Relaxed structures: LaYCo

Hydrostatic pressure was applied to LaYCo. The atoms and the lattice relaxed at each pressure.

LaYCo (Immm), relaxed in r2SCAN (our DFT code):
{"group": "Immm", "cell": {"a": 3.619, "b": 7.234, "c": 11.943}, "sites": [["Co", "4j", 0, 0.5, 0.3889], ["La", "4i", 0, 0, 0.2683], ["Y", "4g", 0, 0.2376, 0]]}

LaYCo (Immm), relaxed in AM05 (VASP):
{"group": "Immm", "cell": {"a": 3.6, "b": 6.98, "c": 11.795}, "sites": [["Co", "4j", 0, 0.5, 0.3862], ["La", "4i", 0, 0, 0.2713], ["Y", "4g", 0, 0.239, 0]]}

LaYCo (Immm), relaxed in r2SCAN-L (VASP):
{"group": "Immm", "cell": {"a": 3.653, "b": 7.149, "c": 12.003}, "sites": [["Co", "4j", 0, 0.5, 0.3897], ["La", "4i", 0, 0, 0.2707], ["Y", "4g", 0, 0.2381, 0]]}

LaYCo (Immm), relaxed in HSE06 (our DFT code):
{"group": "Immm", "cell": {"a": 3.606, "b": 7.242, "c": 12.018}, "sites": [["Co", "4j", 0, 0.5, 0.3865], ["La", "4i", 0, 0, 0.2696], ["Y", "4g", 0, 0.2329, 0]]}

LaYCo (Immm), relaxed in LDA (CP2K):
{"group": "Immm", "cell": {"a": 3.585, "b": 6.901, "c": 11.698}, "sites": [["Co", "4j", 0, 0.5, 0.3905], ["La", "4i", 0, 0, 0.2743], ["Y", "4g", 0, 0.2393, 0]]}

LaYCo (Immm), at 2 GPa, relaxed in r2SCAN (our DFT code):
{"group": "Immm", "cell": {"a": 3.578, "b": 7.075, "c": 11.811}, "sites": [["Co", "4j", 0, 0.5, 0.3851], ["La", "4i", 0, 0, 0.2713], ["Y", "4g", 0, 0.2389, 0]]}

LaYCo (Immm), at 2 GPa, relaxed in PBEsol (our DFT code):
{"group": "Immm", "cell": {"a": 3.57, "b": 6.823, "c": 11.651}, "sites": [["Co", "4j", 0, 0.5, 0.3832], ["La", "4i", 0, 0, 0.2734], ["Y", "4g", 0, 0.2412, 0]]}

LaYCo (Immm), at 2 GPa, relaxed in HSE06 (our DFT code):
{"group": "Immm", "cell": {"a": 3.572, "b": 7.093, "c": 11.854}, "sites": [["Co", "4j", 0, 0.5, 0.3835], ["La", "4i", 0, 0, 0.2718], ["Y", "4g", 0, 0.2352, 0]]}

LaYCo (Immm), at 4 GPa, relaxed in r2SCAN (our DFT code):
{"group": "Immm", "cell": {"a": 3.545, "b": 6.945, "c": 11.698}, "sites": [["Co", "4j", 0, 0.5, 0.3824], ["La", "4i", 0, 0, 0.2734], ["Y", "4g", 0, 0.2402, 0]]}

LaYCo (Immm), at 4 GPa, relaxed in PBEsol (our DFT code):
{"group": "Immm", "cell": {"a": 3.542, "b": 6.708, "c": 11.539}, "sites": [["Co", "4j", 0, 0.5, 0.3815], ["La", "4i", 0, 0, 0.275], ["Y", "4g", 0, 0.2429, 0]]}

LaYCo (Immm), at 4 GPa, relaxed in HSE06 (our DFT code):
{"group": "Immm", "cell": {"a": 3.54, "b": 6.972, "c": 11.719}, "sites": [["Co", "4j", 0, 0.5, 0.3813], ["La", "4i", 0, 0, 0.2735], ["Y", "4g", 0, 0.2372, 0]]}

LaYCo (Immm), at 6 GPa, relaxed in r2SCAN (our DFT code):
{"group": "Immm", "cell": {"a": 3.517, "b": 6.835, "c": 11.593}, "sites": [["Co", "4j", 0, 0.5, 0.3804], ["La", "4i", 0, 0, 0.275], ["Y", "4g", 0, 0.2415, 0]]}

LaYCo (Immm), at 6 GPa, relaxed in PBEsol (our DFT code):
{"group": "Immm", "cell": {"a": 3.517, "b": 6.607, "c": 11.437}, "sites": [["Co", "4j", 0, 0.5, 0.3804], ["La", "4i", 0, 0, 0.2762], ["Y", "4g", 0, 0.2448, 0]]}

LaYCo (Immm), at 6 GPa, relaxed in HSE06 (our DFT code):
{"group": "Immm", "cell": {"a": 3.512, "b": 6.868, "c": 11.601}, "sites": [["Co", "4j", 0, 0.5, 0.3797], ["La", "4i", 0, 0, 0.2748], ["Y", "4g", 0, 0.2389, 0]]}

LaYCo (Immm), at 8 GPa, relaxed in r2SCAN (our DFT code):
{"group": "Immm", "cell": {"a": 3.492, "b": 6.739, "c": 11.495}, "sites": [["Co", "4j", 0, 0.5, 0.379], ["La", "4i", 0, 0, 0.2762], ["Y", "4g", 0, 0.2429, 0]]}

LaYCo (Immm), at 8 GPa, relaxed in PBEsol (our DFT code):
{"group": "Immm", "cell": {"a": 3.494, "b": 6.517, "c": 11.344}, "sites": [["Co", "4j", 0, 0.5, 0.3796], ["La", "4i", 0, 0, 0.2773], ["Y", "4g", 0, 0.2467, 0]]}

LaYCo (Immm), at 8 GPa, relaxed in AM05 (VASP):
{"group": "Immm", "cell": {"a": 3.489, "b": 6.52, "c": 11.359}, "sites": [["Co", "4j", 0, 0.5, 0.3804], ["La", "4i", 0, 0, 0.2773], ["Y", "4g", 0, 0.2466, 0]]}

LaYCo (Immm), at 8 GPa, relaxed in r2SCAN-L (VASP):
{"group": "Immm", "cell": {"a": 3.521, "b": 6.67, "c": 11.583}, "sites": [["Co", "4j", 0, 0.5, 0.3808], ["La", "4i", 0, 0, 0.278], ["Y", "4g", 0, 0.2434, 0]]}

LaYCo (Immm), at 8 GPa, relaxed in HSE06 (our DFT code):
{"group": "Immm", "cell": {"a": 3.487, "b": 6.776, "c": 11.501}, "sites": [["Co", "4j", 0, 0.5, 0.3786], ["La", "4i", 0, 0, 0.2759], ["Y", "4g", 0, 0.2405, 0]]}

LaYCo (Immm), at 8 GPa, relaxed in LDA (CP2K):
{"group": "Immm", "cell": {"a": 3.483, "b": 6.452, "c": 11.311}, "sites": [["Co", "4j", 0, 0.5, 0.3845], ["La", "4i", 0, 0, 0.2802], ["Y", "4g", 0, 0.2462, 0]]}
